Relaxed structures: BaTeSe2

Films of BaTeSe2 with (001) faces were cut to different thicknesses. Each has the bulk's composition, and bare surfaces. Indices refer to the conventional cell of the ordered crystal (C2/c). The in-plane lattice was held at the bulk's, and all atoms relaxed.

BaTeSe2 (C2/c), relaxed in r2SCAN:
{"group": "C2/c", "cell": {"a": 7.189, "b": 10.115, "c": 7.508, "beta": 95.67}, "sites": [["Ba", "4e", 0, 0.3132, 0.25], ["Se", "8f", 0.2405, 0.4307, 0.9202], ["Te", "4e", 0, 0.278, 0.75]]}

The (001) surface of BaTeSe2 (C2/c), 3.6 Å film, relaxed in PBEsol:
4
Lattice="5.8731 0 0 -1.7373 5.6102 0 0 0 15.9256" pbc="T T F"
Se 3.63 3.976 6.649
Te 4.026 1.832 7.963
Ba 0.674 4.303 7.963
Se 1.861 1.576 9.277

The (001) surface of BaTeSe2 (C2/c), 3.6 Å film, relaxed in r2SCAN:
4
Lattice="6.1988 -0.1137 0 -1.9423 5.8878 0 0 0 15.9256" pbc="T T F"
Se 3.799 4.103 6.759
Te 4.142 1.887 7.963
Ba 0.667 4.449 7.963
Se 1.924 1.559 9.166

The (001) surface of BaTeSe2 (C2/c), 7.2 Å film, relaxed in PBEsol:
8
Lattice="5.8731 0 0 -1.7373 5.6102 0 0 0 19.526" pbc="T T F"
Se 4.041 3.844 6.514
Ba 1.111 4.416 7.822
Te 4.302 1.902 8.127
Se 1.919 1.645 9.138
Se 3.116 5.185 10.388
Te 0.733 4.928 11.399
Ba 3.924 2.414 11.704
Se 0.994 2.986 13.012

The (001) surface of BaTeSe2 (C2/c), 7.2 Å film, relaxed in r2SCAN:
8
Lattice="6.1988 -0.1137 0 -1.9423 5.8878 0 0 0 19.526" pbc="T T F"
Se 4.453 4.038 6.62
Ba 1.374 4.625 7.806
Te 4.587 2.024 8.144
Se 2.157 1.661 8.926
Se 3.025 5.368 10.6
Te 0.595 5.005 11.382
Ba 3.808 2.405 11.72
Se 0.729 2.992 12.906

The (001) surface of BaTeSe2 (C2/c), 10.8 Å film, relaxed in PBEsol:
12
Lattice="5.8731 0 0 -1.7373 5.6102 0 0 0 23.1264" pbc="T T F"
Se 3.791 3.964 6.483
Ba 0.89 4.435 7.873
Te 4.1 1.959 8.009
Se 1.839 1.691 9.264
Se 3.135 5.275 10.155
Ba 4.256 2.604 11.563
Te 0.975 5.023 11.563
Se 1.373 2.885 12.972
Se -1.46 5.183 13.862
Te 4.826 2.944 15.118
Ba 1.511 5.277 15.254
Se 2.82 2.646 16.644

The (001) surface of BaTeSe2 (C2/c), 10.8 Å film, relaxed in r2SCAN:
12
Lattice="6.1988 -0.1137 0 -1.9423 5.8878 0 0 0 23.1264" pbc="T T F"
Se 4.32 4.366 6.515
Ba 1.246 4.872 7.77
Te 4.523 2.289 7.944
Se 2.176 1.956 8.947
Se 3.115 5.658 10.365
Ba 4.205 2.809 11.563
Te 0.887 5.255 11.563
Se 1.162 3.008 12.762
Se 4.42 5 14.18
Te 4.796 2.659 15.182
Ba 1.359 5.026 15.357
Se 2.752 2.239 16.612

The (001) surface of BaTeSe2 (C2/c), 14.4 Å film, relaxed in PBEsol:
16
Lattice="5.8731 0 0 -1.7373 5.6102 0 0 0 26.7268" pbc="T T F"
Se 3.829 3.927 6.477
Ba 0.931 4.394 7.871
Te 4.139 1.92 8.001
Se 1.883 1.649 9.267
Se 3.197 5.239 10.128
Ba 4.32 2.576 11.544
Te 1.038 4.991 11.557
Se 1.428 2.867 13.004
Se -1.367 5.183 13.723
Te 4.896 3.059 15.17
Ba 1.615 5.474 15.182
Se 2.737 2.811 16.598
Se -0.084 0.79 17.46
Te 3.532 0.52 18.726
Ba -0.87 3.656 18.855
Se 2.105 4.123 20.249
